Relaxed structures: Ni7Ge

Biaxial strain was applied to Ni7Ge in the (001) plane. Positive strain is tensile. The atoms and the rest of the lattice relaxed, so that the only stress is the imposed one.

Ni7Ge (Fm-3m), spin-polarized, relaxed in r2SCAN+rVV10:
{"group": "Fm-3m", "cell": {"a": 6.995}, "sites": [["Ge", "4b", 0, 0, 0.5], ["Ni", "4a", 0, 0, 0], ["Ni", "24d", 0, 0.25, 0.25]]}

Ni7Ge (Fm-3m), spin-polarized, relaxed in HSE06 (doubtful):
{"group": "Fm-3m", "cell": {"a": 7.109}, "sites": [["Ge", "4b", 0, 0, 0.5], ["Ni", "4a", 0, 0, 0], ["Ni", "24d", 0, 0.25, 0.25]]}

Ni7Ge (Fm-3m), spin-polarized, relaxed in HSE12 (doubtful):
{"group": "Fm-3m", "cell": {"a": 7.131}, "sites": [["Ge", "4b", 0, 0, 0.5], ["Ni", "4a", 0, 0, 0], ["Ni", "24d", 0, 0.25, 0.25]]}

Ni7Ge (Fm-3m), +1.2% biaxial strain in the (001) plane, spin-polarized, relaxed in r2SCAN:
{"group": "I4/mmm", "cell": {"a": 5.023, "c": 6.923}, "sites": [["Ge", "2b", 0, 0, 0.5], ["Ni", "2a", 0, 0, 0], ["Ni", "4c", 0, 0.5, 0], ["Ni", "8f", 0.25, 0.25, 0.25]]}

Ni7Ge (Fm-3m), +1.2% biaxial strain in the (001) plane, spin-polarized, relaxed in PBEsol:
{"group": "I4/mmm", "cell": {"a": 5.001, "c": 6.882}, "sites": [["Ge", "2b", 0, 0, 0.5], ["Ni", "2a", 0, 0, 0], ["Ni", "4c", 0, 0.5, 0], ["Ni", "8f", 0.25, 0.25, 0.25]]}

Ni7Ge (Fm-3m), +1.2% biaxial strain in the (001) plane, spin-polarized, relaxed in r2SCAN+rVV10:
{"group": "I4/mmm", "cell": {"a": 5.006, "c": 6.899}, "sites": [["Ge", "2b", 0, 0, 0.5], ["Ni", "2a", 0, 0, 0], ["Ni", "4c", 0, 0.5, 0], ["Ni", "8f", 0.25, 0.25, 0.25]]}

Ni7Ge (Fm-3m), +2.4% biaxial strain in the (001) plane, spin-polarized, relaxed in r2SCAN:
{"group": "I4/mmm", "cell": {"a": 5.083, "c": 6.823}, "sites": [["Ge", "2b", 0, 0, 0.5], ["Ni", "2a", 0, 0, 0], ["Ni", "4c", 0, 0.5, 0], ["Ni", "8f", 0.25, 0.25, 0.25]]}

Ni7Ge (Fm-3m), +2.4% biaxial strain in the (001) plane, spin-polarized, relaxed in PBEsol:
{"group": "I4/mmm", "cell": {"a": 5.061, "c": 6.77}, "sites": [["Ge", "2b", 0, 0, 0.5], ["Ni", "2a", 0, 0, 0], ["Ni", "4c", 0, 0.5, 0], ["Ni", "8f", 0.25, 0.25, 0.25]]}

Ni7Ge (Fm-3m), +2.4% biaxial strain in the (001) plane, spin-polarized, relaxed in r2SCAN+rVV10:
{"group": "I4/mmm", "cell": {"a": 5.065, "c": 6.798}, "sites": [["Ge", "2b", 0, 0, 0.5], ["Ni", "2a", 0, 0, 0], ["Ni", "4c", 0, 0.5, 0], ["Ni", "8f", 0.25, 0.25, 0.25]]}

Ni7Ge (Fm-3m), +3.6% biaxial strain in the (001) plane, spin-polarized, relaxed in r2SCAN:
{"group": "I4/mmm", "cell": {"a": 5.142, "c": 6.716}, "sites": [["Ge", "2b", 0, 0, 0.5], ["Ni", "2a", 0, 0, 0], ["Ni", "4c", 0, 0.5, 0], ["Ni", "8f", 0.25, 0.25, 0.25]]}

Ni7Ge (Fm-3m), +3.6% biaxial strain in the (001) plane, spin-polarized, relaxed in PBEsol:
{"group": "I4/mmm", "cell": {"a": 5.12, "c": 6.652}, "sites": [["Ge", "2b", 0, 0, 0.5], ["Ni", "2a", 0, 0, 0], ["Ni", "4c", 0, 0.5, 0], ["Ni", "8f", 0.25, 0.25, 0.25]]}

Ni7Ge (Fm-3m), +3.6% biaxial strain in the (001) plane, spin-polarized, relaxed in r2SCAN+rVV10:
{"group": "I4/mmm", "cell": {"a": 5.125, "c": 6.69}, "sites": [["Ge", "2b", 0, 0, 0.5], ["Ni", "2a", 0, 0, 0], ["Ni", "4c", 0, 0.5, 0], ["Ni", "8f", 0.25, 0.25, 0.25]]}

Ni7Ge (Fm-3m), +3.6% biaxial strain in the (001) plane, spin-polarized, relaxed in HSE06 (doubtful):
{"group": "I4/mmm", "cell": {"a": 5.208, "c": 6.761}, "sites": [["Ge", "2b", 0, 0, 0.5], ["Ni", "2a", 0, 0, 0], ["Ni", "4c", 0, 0.5, 0], ["Ni", "8f", 0.25, 0.25, 0.25]]}

Ni7Ge (Fm-3m), +3.6% biaxial strain in the (001) plane, spin-polarized, relaxed in HSE12 (doubtful):
{"group": "I4/mmm", "cell": {"a": 5.224, "c": 7.195}, "sites": [["Ge", "2b", 0, 0, 0.5], ["Ni", "2a", 0, 0, 0], ["Ni", "4c", 0, 0.5, 0], ["Ni", "8f", 0.25, 0.25, 0.25]]}

Ni7Ge (Fm-3m), +3.6% biaxial strain in the (001) plane, other dimensions held, spin-polarized, relaxed in r2SCAN:
{"group": "I4/mmm", "cell": {"a": 5.142, "c": 7.02}, "sites": [["Ge", "2b", 0, 0, 0.5], ["Ni", "2a", 0, 0, 0], ["Ni", "4c", 0, 0.5, 0], ["Ni", "8f", 0.25, 0.25, 0.25]]}

Ni7Ge (Fm-3m), +3.6% biaxial strain in the (001) plane, other dimensions held, spin-polarized, relaxed in PBEsol:
{"group": "I4/mmm", "cell": {"a": 5.12, "c": 6.989}, "sites": [["Ge", "2b", 0, 0, 0.5], ["Ni", "2a", 0, 0, 0], ["Ni", "4c", 0, 0.5, 0], ["Ni", "8f", 0.25, 0.25, 0.25]]}

Ni7Ge (Fm-3m), +3.6% biaxial strain in the (001) plane, other dimensions held, spin-polarized, relaxed in r2SCAN+rVV10:
{"group": "I4/mmm", "cell": {"a": 5.125, "c": 6.995}, "sites": [["Ge", "2b", 0, 0, 0.5], ["Ni", "2a", 0, 0, 0], ["Ni", "4c", 0, 0.5, 0], ["Ni", "8f", 0.25, 0.25, 0.25]]}
